Relaxed structures: InGaO3

Shear strain was applied to InGaO3 between [1-100] and [11-20]. The strain is the decrease of the right angle between them, in hundredths of a radian. Only the atoms relaxed in the strained cells.

InGaO3 (R-3), +1.12% shear strain between [1-100] and [11-20], relaxed in PBE:
{"group": "P-1", "cell": {"a": 5.272, "b": 5.297, "c": 5.656, "alpha": 62.27, "beta": 62.32, "gamma": 60.48}, "sites": [["Ga", "2i", 0.1497, 0.1498, 0.5521], ["In", "2i", 0.363, 0.3608, 0.9136], ["O", "2i", "1/24", 0.4446, 0.7352], ["O", "2i", 0.2216, 0.9582, 0.2645], ["O", "2i", 0.4447, 0.7781, 0.7348]]}

InGaO3 (R-3), +2.25% shear strain between [1-100] and [11-20], relaxed in PBE:
{"group": "P-1", "cell": {"a": 5.246, "b": 5.298, "c": 5.648, "alpha": 62.42, "beta": 62.53, "gamma": 60.97}, "sites": [["Ga", "2i", 0.1501, 0.1503, 0.552], ["In", "2i", 0.3639, 0.3594, 0.9136], ["O", "2i", 0.0414, 0.4446, 0.7352], ["O", "2i", 0.2215, 0.9584, 0.2641], ["O", "2i", 0.4448, 0.7778, 0.7344]]}

InGaO3 (R-3), +3.38% shear strain between [1-100] and [11-20], relaxed in PBE:
{"group": "P-1", "cell": {"a": 5.22, "b": 5.298, "c": 5.64, "alpha": 62.58, "beta": 62.73, "gamma": 61.46}, "sites": [["Ga", "2i", 0.1504, 0.1509, 0.552], ["In", "2i", 0.3648, 0.358, 0.9136], ["O", "2i", 0.0411, 0.4446, 0.7352], ["O", "2i", 0.2215, 0.9585, 0.2637], ["O", "2i", 0.4449, 0.7775, 0.734]]}
